Relaxed structures: KMgBi

Hydrostatic pressure was applied to KMgBi. The atoms and the lattice relaxed at each pressure.

KMgBi (P4/nmm), relaxed in LDA (VASP):
{"group": "P4/nmm", "origin": 2, "cell": {"a": 4.813, "c": 8.199}, "sites": [["Bi", "2c", 0.25, 0.25, 0.2108], ["K", "2c", 0.25, 0.25, 0.6514], ["Mg", "2a", 0.25, 0.75, 0]]}

KMgBi (P4/nmm), at 2 GPa, relaxed in r2SCAN (our DFT code):
{"group": "P4/nmm", "origin": 2, "cell": {"a": 4.797, "c": 8.143}, "sites": [["Bi", "2c", 0.25, 0.25, 0.2106], ["K", "2c", 0.25, 0.25, 0.6481], ["Mg", "2a", 0.25, 0.75, 0]]}

KMgBi (P4/nmm), at 2 GPa, relaxed in PBEsol (our DFT code):
{"group": "P4/nmm", "origin": 2, "cell": {"a": 4.762, "c": 8.09}, "sites": [["Bi", "2c", 0.25, 0.25, 0.2138], ["K", "2c", 0.25, 0.25, 0.6494], ["Mg", "2a", 0.25, 0.75, 0]]}

KMgBi (P4/nmm), at 2 GPa, relaxed in LDA (VASP):
{"group": "P4/nmm", "origin": 2, "cell": {"a": 4.713, "c": 7.982}, "sites": [["Bi", "2c", 0.25, 0.25, 0.2165], ["K", "2c", 0.25, 0.25, 0.6495], ["Mg", "2a", 0.25, 0.75, 0]]}

KMgBi (P4/nmm), at 2 GPa, relaxed in HSE06 (VASP):
{"group": "P4/nmm", "origin": 2, "cell": {"a": 4.789, "c": 8.181}, "sites": [["Bi", "2c", 0.25, 0.25, 0.21], ["K", "2c", 0.25, 0.25, 0.6481], ["Mg", "2a", 0.25, 0.75, 0]]}

KMgBi (P4/nmm), at 4 GPa, relaxed in r2SCAN (our DFT code):
{"group": "P4/nmm", "origin": 2, "cell": {"a": 4.714, "c": 7.976}, "sites": [["Bi", "2c", 0.25, 0.25, 0.2146], ["K", "2c", 0.25, 0.25, 0.6471], ["Mg", "2a", 0.25, 0.75, 0]]}

KMgBi (P4/nmm), at 4 GPa, relaxed in PBEsol (our DFT code):
{"group": "P4/nmm", "origin": 2, "cell": {"a": 4.677, "c": 7.922}, "sites": [["Bi", "2c", 0.25, 0.25, 0.218], ["K", "2c", 0.25, 0.25, 0.6485], ["Mg", "2a", 0.25, 0.75, 0]]}

KMgBi (P4/nmm), at 4 GPa, relaxed in LDA (VASP):
{"group": "P4/nmm", "origin": 2, "cell": {"a": 4.635, "c": 7.832}, "sites": [["Bi", "2c", 0.25, 0.25, 0.2204], ["K", "2c", 0.25, 0.25, 0.649], ["Mg", "2a", 0.25, 0.75, 0]]}

KMgBi (P4/nmm), at 4 GPa, relaxed in HSE06 (VASP):
{"group": "P4/nmm", "origin": 2, "cell": {"a": 4.703, "c": 8.007}, "sites": [["Bi", "2c", 0.25, 0.25, 0.2141], ["K", "2c", 0.25, 0.25, 0.6468], ["Mg", "2a", 0.25, 0.75, 0]]}

KMgBi (P4/nmm), at 8 GPa, relaxed in r2SCAN (our DFT code):
{"group": "P4/nmm", "origin": 2, "cell": {"a": 4.588, "c": 7.742}, "sites": [["Bi", "2c", 0.25, 0.25, 0.2199], ["K", "2c", 0.25, 0.25, 0.6466], ["Mg", "2a", 0.25, 0.75, 0]]}

KMgBi (P4/nmm), at 8 GPa, relaxed in PBEsol (our DFT code):
{"group": "P4/nmm", "origin": 2, "cell": {"a": 4.549, "c": 7.688}, "sites": [["Bi", "2c", 0.25, 0.25, 0.2237], ["K", "2c", 0.25, 0.25, 0.6483], ["Mg", "2a", 0.25, 0.75, 0]]}

KMgBi (P4/nmm), at 8 GPa, relaxed in LDA (VASP):
{"group": "P4/nmm", "origin": 2, "cell": {"a": 4.516, "c": 7.617}, "sites": [["Bi", "2c", 0.25, 0.25, 0.2258], ["K", "2c", 0.25, 0.25, 0.6491], ["Mg", "2a", 0.25, 0.75, 0]]}

KMgBi (P4/nmm), at 8 GPa, relaxed in HSE06 (VASP):
{"group": "P4/nmm", "origin": 2, "cell": {"a": 4.577, "c": 7.77}, "sites": [["Bi", "2c", 0.25, 0.25, 0.2197], ["K", "2c", 0.25, 0.25, 0.6462], ["Mg", "2a", 0.25, 0.75, 0]]}
